SrHfGe2O6 (F-43m)

SrHfGe2O6 was derived from CaZrPb2O6 (F-43m; itself made from SrCaZrSnO6 by substitution) by replacing Zr by Hf, then replacing Ca by Sr, then replacing Pb by Ge.

Method
HSE06: hybrid DFT (our DFT code), gave the structure
r2SCAN: meta-GGA DFT (our DFT code), relaxed for itself
MACE-MPA-0: machine-learned potential, relaxed for itself
r2SCAN+rVV10: meta-GGA DFT (our DFT code), relaxed for itself

Computing times, on virtual CPUs of a shared AMD EPYC server
Method | k-points | One run
HSE06 (our DFT code) | 5×5×5 | 49 s on 2 CPUs
r2SCAN (our DFT code) | 5×5×5 | 22 s on 1 CPU
r2SCAN+rVV10 (our DFT code) | 5×5×5 | 13 s on 1 CPU
TASK (VASP) | 5×5×5 | not given
PBE0 (VASP) | 3×3×3 | not given
HSE06+BSE (VASP) | 5×5×5 | not given
MACE-MPA-0 | n/a | under 1 s on 1 CPU
One run is the wall time to compute the 10-atom cell from scratch, at fixed geometry with those k-points, plus any analysis of its bands, orbitals and charges, which differs between methods. The time of a method with +BSE in its name includes its semilocal bands and screening, but not the run whose gap it borrows.

A machine-learned potential finds that this structure, once disturbed, distorts and gains at least 92 meV per atom.

Structure
data_SrHfGe2O6
_symmetry_space_group_name_H-M 'F-43m'
_symmetry_Int_Tables_number 216
_cell_length_a 7.837
_cell_length_b 7.837
_cell_length_c 7.837
_cell_angle_alpha 90
_cell_angle_beta 90
_cell_angle_gamma 90
loop_
_atom_site_label
_atom_site_fract_x
_atom_site_fract_y
_atom_site_fract_z
O1 0 0 0.2391
Sr1 0.25 0.25 0.25
Hf1 0 0 0.5
Ge1 0.25 0.25 0.75
Ge2 0 0 0

Hf has 6 O at 2.04 Å.

Stability
At 0 K, PBEsol in our DFT code finds it unstable, with imaginary vibration at the zone centre (down to 194i cm⁻¹).

Properties
Method | Band gap (eV) | Formation energy (eV/atom) | Volume per atom (Å³) | Highest TO phonon at Γ (cm⁻¹)
HSE06 | 3.67 | −2.252 | 12.03 | n/a
r2SCAN | 2.70 | −2.410 | 12.07 | n/a
MACE-MPA-0 | n/a | −2.405 | 12.38 | 815
r2SCAN+rVV10 | 2.70 | −2.484 | 11.98 | n/a

In HSE06 the gap is indirect. Excitons were added by the Bethe-Salpeter equation (HSE06+BSE, in VASP), on r2SCAN bands moved rigidly to the gap of HSE06. The equation's k-mesh and limited bands can put its refractive index 5% off, or 10% near the absorption edge. HSE06's gap is often 1 to 3 eV too narrow in a wide-gap crystal, and about 1 eV in a thin film, which puts the excitons too low by as much, and an index up to 15% too high. In HSE06+BSE, the mean refractive index at 589 nm is 2.50.